HfZrTa2W2 (Pmma)

This crystal was derived from HfZrV2W2 (Pmma; itself made from HfW2 by substitution) by replacing V by Ta.

LDA: plane-wave DFT (Quantum ESPRESSO), gave the structure
PET-OMAD-S: machine-learned potential, relaxed for itself
PBEsol: plane-wave DFT (VASP), relaxed for itself

Computing times, on virtual CPUs of a shared server
Method | k-points | One run
LDA (Quantum ESPRESSO) | 6×6×5 | 2.7 min on 16 CPUs
PBEsol (VASP) | 6×6×5 | not given
r2SCAN (VASP) | 6×6×5 | not given
PET-OMAD-S | n/a | under 1 s on 1 CPU
One run is the wall time to compute the 12-atom cell from scratch, at fixed geometry with those k-points, plus any analysis of its bands, orbitals and charges, which differs between methods.

The density of states is a broadened average over interpolated bands, and can be 20% or more from the value at the Fermi level itself. The orbitals' densities at the program's own Fermi level add up to more than the LDA density of states. Two such values in three are over 10% too low, and some by half.

Orthorhombic, Pmma (No. 51), with a = 5.466 Å, b = 5.287 Å, c = 7.592 Å
Ta 2c (0, 0, 1/2), 2b (0, 1/2, 0)
Zr 2e (1/4, 0, 0.124)
Hf 2f (1/4, 1/2, 0.377)
W 4k (1/4, 0.251, 0.748)

Formation energy (eV/atom): LDA gives −0.073, PET-OMAD-S gives −0.055, PBEsol gives −0.069
Volume per atom (Å³): LDA gives 18.28, PET-OMAD-S gives 18.77, PBEsol gives 18.73
Bulk modulus (GPa): PET-OMAD-S gives 174
Density of states within 0.4 eV of E_F (states/eV per atom): LDA gives 0.87, PBEsol gives 0.91

It has no band gap in LDA.

At 0 K, PET-OMAD-S finds no imaginary vibration in a supercell of 48 atoms.